Relaxed structures: TaNbSi

In TaNbSi, every Nb atom was replaced by Ti or W. Each began in the structure of TaNbSi, and the atoms and the lattice relaxed within its symmetry.

TaNbSi (P3m1), relaxed in PW91 (VASP):
{"group": "P3m1", "cell": {"a": 3.369, "c": 5.43}, "sites": [["Nb", "1c", "2/3", "1/3", 0.6943], ["Si", "1a", 0, 0, 0.9989], ["Ta", "1b", "1/3", "2/3", 0.3068]]}

TaTiSi (P3m1), unstable to distortion according to a learned potential, relaxed in PW91 (VASP):
{"group": "P3m1", "cell": {"a": 3.029, "c": 6.364}, "sites": [["Si", "1a", 0, 0, 0.9989], ["Ta", "1b", "1/3", "2/3", 0.3238], ["Ti", "1c", "2/3", "1/3", 0.6773]]}

TaTiSi (P3m1), unstable to distortion according to a learned potential, relaxed in r2SCAN (our DFT code):
{"group": "P3m1", "cell": {"a": 3.016, "c": 6.336}, "sites": [["Si", "1a", 0, 0, 0.9996], ["Ta", "1b", "1/3", "2/3", 0.3232], ["Ti", "1c", "2/3", "1/3", 0.6771]]}

TaWSi (P3m1), relaxed in PBEsol (our DFT code):
{"group": "P3m1", "cell": {"a": 3.17, "c": 5.607}, "sites": [["Si", "1a", 0, 0, 0.9909], ["Ta", "1b", "1/3", "2/3", 0.3274], ["W", "1c", "2/3", "1/3", 0.6817]]}

TaWSi (P3m1), held on the lattice of TaNbSi, relaxed in PBEsol (our DFT code):
{"group": "P3m1", "cell": {"a": 3.314, "c": 5.424}, "sites": [["Si", "1a", 0, 0, 0.9905], ["Ta", "1b", "1/3", "2/3", 0.3232], ["W", "1c", "2/3", "1/3", 0.6863]]}

TaWSi (P3m1), held on the lattice of TaNbSi, relaxed in r2SCAN (our DFT code):
{"group": "P3m1", "cell": {"a": 3.371, "c": 5.373}, "sites": [["Si", "1a", 0, 0, 0.9901], ["Ta", "1b", "1/3", "2/3", 0.3193], ["W", "1c", "2/3", "1/3", 0.6906]]}
